Cubic K2NaCrH6 from first principles

The starting structure is a calculated one from the Alexandria database (agm002340610).

Method
We optimised the atoms and lattice with plane-wave r2SCAN in VASP, keeping the symmetry. We then ran the hybrid HSE06 (VASP) on the result. For comparison we relaxed it with PBEsol (VASP).

Computing times, on virtual CPUs of a shared Intel Xeon server
Method | k-points | One run
r2SCAN (VASP) | 6×6×6 | not given
r2SCAN (GPAW) | 6×6×6 | 3.1 min on 6 CPUs
PBEsol (VASP) | 6×6×6 | not given
HSE06 (VASP) | 3×3×3 | not given
PBEsol+DMFT (w2dynamics) | 8×8×8 | not given
One run is the wall time to compute the 10-atom cell from scratch, at fixed geometry with those k-points, plus any analysis of its bands, orbitals and charges, which differs between methods. DMFT's k-points and times are for primitive cells, which can have fewer atoms, and one run covers its bands and all the iterations of its loop.

Bulk K2NaCrH6 was computed with parallel spins. At its relaxed geometry under PBEsol, the lower of two antiparallel starts ends within 15 meV per magnetic atom, so the true order is left open. A review of the runs doubts the band gap from HSE06 (VASP), as the run may have ended in a false, metastable or unconverged electronic or spin state.

Properties
Property | r2SCAN | HSE06 | PBEsol
Band gap (eV) | 2.88 | 4.52 | 2.01
Formation energy (eV/atom) | −0.310 | n/a | −0.193
Spin moment per atom (μB) | 0.30 | 0.30 | 0.30
Volume per atom (Å³) | 13.25 | n/a | 13.07
Bulk modulus (GPa) | n/a | n/a | 29
Harmonic-mean electron mass (m_e) | 0.732 | n/a | 0.687

In r2SCAN the valence edge is mainly Cr d. Dynamical mean-field theory (PBEsol+DMFT in w2dynamics; U = 4.5 eV and J = 0.7 eV on Cr d) describes the paramagnet at 600 K. Such results depend on U and J, and a gap is typically 0.6 eV off. The paramagnet is an insulator, whose states are 44% Cr d just below the gap and 39% just above. It has a gap of about 2.9 eV and unscreened d moments of up to 3.3 μB.

Stability
At 0 K, PBEsol finds no imaginary vibration at the zone centre.

Structure
The crystal is cubic (Fm-3m). Its primitive cell in JSON:
{"lattice_angstrom": [[0.0, 4.0467, 4.0467], [4.0467, 0.0, 4.0467], [4.0467, 4.0467, 0.0]], "species": ["H", "H", "H", "H", "H", "H", "Na", "K", "K", "Cr"], "fractional": [[0.7161, 0.2839, 0.2839], [0.2839, 0.7161, 0.7161], [0.2839, 0.7161, 0.2839], [0.7161, 0.2839, 0.7161], [0.2839, 0.2839, 0.7161], [0.7161, 0.7161, 0.2839], [0.0, 0.0, 0.0], [0.25, 0.25, 0.25], [0.75, 0.75, 0.75], [0.5, 0.5, 0.5]]}

Na has 6 H at 2.30 Å; Cr has 6 H at 1.75 Å.